Relaxed structures: Zr2CoNiIn

Biaxial strain was applied to Zr2CoNiIn in the (001) plane. Positive strain is tensile. Indices refer to the conventional cell of the ordered crystal (Cmmm). On the tetragonal axes of the simpler crystal in which Co and Ni aren't told apart, (001) is of the type {001}. The atoms and the rest of the lattice relaxed, so that the only stress is the imposed one.

Zr2CoNiIn (Cmmm), -1.5% biaxial strain in the (001) plane, relaxed in PBEsol (VASP):
{"group": "Cmmm", "cell": {"a": 9.918, "b": 10.009, "c": 3.297}, "sites": [["Co", "4g", 0.1267, 0.5, 0], ["In", "4e", 0.25, 0.25, 0], ["Ni", "4i", 0, 0.1239, 0], ["Zr", "4h", 0.1738, 0, 0.5], ["Zr", "4j", 0, 0.3352, 0.5]]}

Zr2CoNiIn (Cmmm), -0.75% biaxial strain in the (001) plane, relaxed in PBEsol (VASP):
{"group": "Cmmm", "cell": {"a": 9.993, "b": 10.086, "c": 3.267}, "sites": [["Co", "4g", 0.1269, 0.5, 0], ["In", "4e", 0.25, 0.25, 0], ["Ni", "4i", 0, 0.1238, 0], ["Zr", "4h", 0.1735, 0, 0.5], ["Zr", "4j", 0, 0.3358, 0.5]]}

Zr2CoNiIn (Cmmm), +0.75% biaxial strain in the (001) plane, relaxed in PBEsol (VASP):
{"group": "Cmmm", "cell": {"a": 10.145, "b": 10.238, "c": 3.213}, "sites": [["Co", "4g", 0.127, 0.5, 0], ["In", "4e", 0.25, 0.25, 0], ["Ni", "4i", 0, 0.1236, 0], ["Zr", "4h", 0.1731, 0, 0.5], ["Zr", "4j", 0, 0.3369, 0.5]]}

Zr2CoNiIn (Cmmm), +1.5% biaxial strain in the (001) plane, relaxed in PBEsol (VASP):
{"group": "Cmmm", "cell": {"a": 10.22, "b": 10.314, "c": 3.189}, "sites": [["Co", "4g", 0.127, 0.5, 0], ["In", "4e", 0.25, 0.25, 0], ["Ni", "4i", 0, 0.1235, 0], ["Zr", "4h", 0.1729, 0, 0.5], ["Zr", "4j", 0, 0.3375, 0.5]]}

Zr2CoNiIn (Cmmm), +1.5% biaxial strain in the (001) plane, other dimensions held, relaxed in PBEsol (VASP):
{"group": "Cmmm", "cell": {"a": 10.22, "b": 10.314, "c": 3.239}, "sites": [["Co", "4g", 0.1268, 0.5, 0], ["In", "4e", 0.25, 0.25, 0], ["Ni", "4i", 0, 0.1233, 0], ["Zr", "4h", 0.1728, 0, 0.5], ["Zr", "4j", 0, 0.3377, 0.5]]}
